LaPt2GeGa (Pmm2)

This crystal was modelled from LaPt2GeSi (Pmm2; itself made from LaPt2Si2 by substitution) by replacing Si by Ga.

PBEsol: plane-wave DFT (VASP), gave the structure
PET-MAD-S 1.6: machine-learned potential, relaxed for itself

Computing times, on virtual CPUs of a shared server
Method | k-points | One run
PBEsol (VASP) | 8×8×4 | 3.4 min on 6 CPUs
MS2 (VASP) | 8×8×4 | 4 min on 8 CPUs
PET-MAD-S 1.6 | n/a | under 1 s on 1 CPU
One run is the wall time to compute the 10-atom cell from scratch, at fixed geometry with those k-points, plus any analysis of its bands, orbitals and charges, which differs between methods.

The density of states is a broadened average over interpolated bands, and can be 20% or more from the value at the Fermi level itself.

The crystal is orthorhombic (Pmm2). Its primitive cell in fractional coordinates:
a, b, c = 4.343, 4.333, 10.123 Å; α, β, γ = 90°, 90°, 90°
Ga 0.5 0.5 0.5011
Ga 0.5 0 0.1288
Ge 0 0 0.5006
Ge 0 0.5 0.8705
La 0 0.5 0.2558
La 0.5 0 0.7466
Pt 0 0 0.997
Pt 0.5 0.5 0.9979
Pt 0 0.5 0.628
Pt 0.5 0 0.3738

Property | Method and value
Formation energy (eV/atom) | PBEsol gives −0.994, PET-MAD-S 1.6 gives −1.060
Volume per atom (Å³) | PBEsol gives 19.05, PET-MAD-S 1.6 gives 19.46
Bulk modulus (GPa) | PET-MAD-S 1.6 gives 111
Density of states at E_F (states/eV per atom) | PBEsol gives 0.55

It has no band gap in PBEsol.

At 0 K, PET-MAD-S 1.6 finds a vibration that is very soft or unstable.